Crystal record: Sn3Ge2SiN8 (R3m)

The starting structure is that of Ge3N4 (Fd-3m), with 1/2 of the Ge replaced by Sn and 1/6 of the Ge replaced by Si in one ordered arrangement.

Method
Structure relaxed by r2SCAN in our DFT code. Relaxed separately: the hybrid HSE06 (our DFT code).

Computing times, on virtual CPUs of a shared AMD EPYC server
Method | k-points | One run
r2SCAN (our DFT code) | 5×5×5 | 54 s on 1 CPU
MS2 (VASP) | 5×5×5 | not given
HSE12 (VASP) | 3×3×3 | not given
HSE06 (our DFT code) | 3×3×3 | 66 s on 1 CPU
One run is the wall time to compute the 14-atom cell from scratch, at fixed geometry with those k-points, plus any analysis of its bands, orbitals and charges, which differs between methods. Semilocal runs correct the energies, forces and stresses of HSE06 (our DFT code) for a coarse k-mesh, and a single run's time leaves them out.

For the thermal conductivity, force constants were fitted to randomly displaced supercells, with k-meshes of their own, for the phonons' Boltzmann equation with three-phonon, four-phonon and isotope scattering. The crystal is perfect, ordered and at its 0 K volume, and conduction and scattering by electrons are left out. With r2SCAN or PBEsol, half of about 90 measured crystals came within a fifth and nine in ten within a factor of 2, not counting the softest and most anharmonic, for which no value is given. A random alloy can conduct several times less than an ordered one, and tens of times less if its masses differ widely. A learned potential lacks long-range dipole forces, and is typically 10 to 25% from DFT. The HSE06 k-mesh is coarse, which can put its gap about 0.05 eV off.

Structure
The crystal is trigonal (R3m). Its primitive cell in POSCAR format:
Sn3Ge2SiN8
1.0
3.0284 1.7484 4.935
-3.0284 1.7484 4.935
0 -3.4969 4.935
N Si Ge Sn
8 1 2 3
Direct
0.8731 0.8731 0.8731
0.3637 0.8874 0.3637
0.3637 0.3637 0.8874
0.8874 0.3637 0.3637
0.8798 0.8798 0.3781
0.3781 0.8798 0.8798
0.3721 0.3721 0.3721
0.8798 0.3781 0.8798
0.7527 0.7527 0.7527
0.1261 0.1261 0.1261
0.4975 0.4975 0.4975
0.1248 0.1248 0.6265
0.6265 0.1248 0.1248
0.1248 0.6265 0.1248

Properties
Method | Band gap (eV) | Formation energy (eV/atom) | Volume per atom (Å³) | Mean lattice thermal conductivity at 300 K (W/(m K))
r2SCAN | 1.14 | −0.013 | 11.20 | 19.0
HSE06 | 2.02 | 0.112 | 11.08 | n/a

In r2SCAN the gap is direct; the valence edge is mainly N p; the conduction edge is mainly Ge s and N s. In VASP, PBEsol gives a formation energy of −0.078 eV/atom (while in our DFT code it gives −0.035 eV/atom). LDA in the program VASP disagrees on the formation energy, giving −0.265 eV/atom. optPBE-vdW typically makes a semiconductor's gap 1.0 eV too narrow. OptPBE-vdW in the program VASP disagrees on the band gap, giving 0.47 eV.

Stability
At 0 K, r2SCAN finds no imaginary vibration at the zone centre.